Ca4Cu8SiGeAs6 (I-42m)

This crystal was derived from Ca2Cu4GeAs3 (P-4m2) by replacing 50% of the Ge by Si in an ordered pattern.

How was it computed?
Our DFT code relaxed the cell in r2SCAN, with our DFT code's soft PAW datasets, plane waves to 500 eV, Gaussian smearing of 0.1 eV. A copy was also relaxed with the hybrid HSE06 (our DFT code), PBEsol (our DFT code) and the machine-learned potential MACE-MPA-0.

Computing times, on virtual CPUs of a shared AMD EPYC server
Method | k-points | One run
r2SCAN (our DFT code) | 6×6×6 | 2.6 min on 2 CPUs
r2SCAN (VASP) | 6×6×6 | not given
PBEsol (our DFT code) | 6×6×6 | 3.5 min on 1 CPU
r2SCAN (our DFT code, second run) | 6×6×6 | 4.2 min on 6 CPUs
HSE06 (our DFT code) | 6×6×6 | 1.9 min on 16 CPUs
MACE-MPA-0 | n/a | under 1 s on 1 CPU
One run is the wall time to compute the 20-atom cell from scratch, at fixed geometry with those k-points, plus any analysis of its bands, orbitals and charges, which differs between methods.

HSE06 tends to make a metal's bands too wide and its moments too large, so a GGA is often nearer to measurement. The density of states is a broadened average over interpolated bands, and can be 20% or more from the value at the Fermi level itself.

Where are the atoms?
Tetragonal, I-42m (No. 121), with a = 5.776 Å, c = 20.686 Å
Ca 8i (0.251, 0.251, 0.1292)
Cu 4d (0, 1/2, 1/4), 4e (0, 0, 0.2502), 8i (0.258, 0.258, 0.4330)
Si 2a (0, 0, 0)
Ge 2b (0, 0, 1/2)
As 4c (0, 1/2, 0), 8i (0.251, 0.251, 0.3180)

What does the calculation predict?
Formation energy (eV/atom): r2SCAN gives −0.556, HSE06 gives −0.554, PBEsol gives −0.520, MACE-MPA-0 gives −0.483
Volume per atom (Å³): r2SCAN gives 17.25, HSE06 gives 17.55, PBEsol gives 16.87, MACE-MPA-0 gives 17.80
Bulk modulus (GPa): PBEsol gives 91, MACE-MPA-0 gives 77
Density of states within 0.4 eV of E_F (states/eV per atom): r2SCAN gives 0.27, HSE06 gives 0.21, PBEsol gives 0.27

It has no band gap in r2SCAN, and the states at the Fermi level are mainly As p and Cu d. It has none in HSE06 either.

What is known of its stability?
At 0 K, PBEsol finds no imaginary vibration at the zone centre.